Relaxed structures: BaSBr

In BaSBr, every S atom was replaced by Se or Te. Each began in the structure of BaSBr, and the atoms and the lattice relaxed within its symmetry.

BaSBr (Immm), relaxed in r2SCAN (VASP):
{"group": "Immm", "cell": {"a": 4.516, "b": 6.231, "c": 15.142}, "sites": [["Ba", "4i", 0, 0, 0.3657], ["Br", "4j", 0, 0.5, 0.2918], ["S", "4g", 0, 0.3302, 0]]}

BaSBr (Immm), relaxed in PBEsol (VASP):
{"group": "Immm", "cell": {"a": 4.445, "b": 6.158, "c": 14.85}, "sites": [["Ba", "4i", 0, 0, 0.3654], ["Br", "4j", 0, 0.5, 0.2929], ["S", "4g", 0, 0.3286, 0]]}

BaSBr (Immm), relaxed in optPBE-vdW (VASP):
{"group": "Immm", "cell": {"a": 4.517, "b": 6.262, "c": 15.155}, "sites": [["Ba", "4i", 0, 0, 0.3654], ["Br", "4j", 0, 0.5, 0.2938], ["S", "4g", 0, 0.3278, 0]]}

BaSeBr (Immm), relaxed in r2SCAN (VASP):
{"group": "Immm", "cell": {"a": 4.646, "b": 6.18, "c": 15.457}, "sites": [["Ba", "4i", 0, 0, 0.3634], ["Br", "4j", 0, 0.5, 0.287], ["Se", "4g", 0, 0.3055, 0]]}

BaSeBr (Immm), relaxed in PBEsol (VASP):
{"group": "Immm", "cell": {"a": 4.575, "b": 6.068, "c": 15.194}, "sites": [["Ba", "4i", 0, 0, 0.3634], ["Br", "4j", 0, 0.5, 0.2873], ["Se", "4g", 0, 0.302, 0]]}

BaSeBr (Immm), relaxed in optPBE-vdW (VASP):
{"group": "Immm", "cell": {"a": 4.647, "b": 6.222, "c": 15.479}, "sites": [["Ba", "4i", 0, 0, 0.3631], ["Br", "4j", 0, 0.5, 0.2888], ["Se", "4g", 0, 0.3027, 0]]}

BaTeBr (Immm), unstable to distortion according to a learned potential, relaxed in r2SCAN (VASP):
{"group": "Immm", "cell": {"a": 4.863, "b": 6.272, "c": 15.762}, "sites": [["Ba", "4i", 0, 0, 0.3572], ["Br", "4j", 0, 0.5, 0.2828], ["Te", "4g", 0, 0.2769, 0]]}

BaTeBr (Immm), unstable to distortion according to a learned potential, relaxed in optPBE-vdW (VASP):
{"group": "Immm", "cell": {"a": 4.855, "b": 6.317, "c": 15.765}, "sites": [["Ba", "4i", 0, 0, 0.3571], ["Br", "4j", 0, 0.5, 0.2847], ["Te", "4g", 0, 0.2748, 0]]}

BaSeBr (Immm), held on the lattice of BaSBr, relaxed in r2SCAN (VASP):
{"group": "Immm", "cell": {"a": 4.516, "b": 6.233, "c": 15.141}, "sites": [["Ba", "4i", 0, 0, 0.3612], ["Br", "4j", 0, 0.5, 0.2935], ["Se", "4g", 0, 0.307, 0]]}

BaSeBr (Immm), held on the lattice of BaSBr, relaxed in PBEsol (VASP):
{"group": "Immm", "cell": {"a": 4.445, "b": 6.158, "c": 14.85}, "sites": [["Ba", "4i", 0, 0, 0.3606], ["Br", "4j", 0, 0.5, 0.2953], ["Se", "4g", 0, 0.3049, 0]]}

BaSeBr (Immm), held on the lattice of BaSBr, relaxed in optPBE-vdW (VASP):
{"group": "Immm", "cell": {"a": 4.517, "b": 6.263, "c": 15.154}, "sites": [["Ba", "4i", 0, 0, 0.3609], ["Br", "4j", 0, 0.5, 0.2952], ["Se", "4g", 0, 0.3038, 0]]}
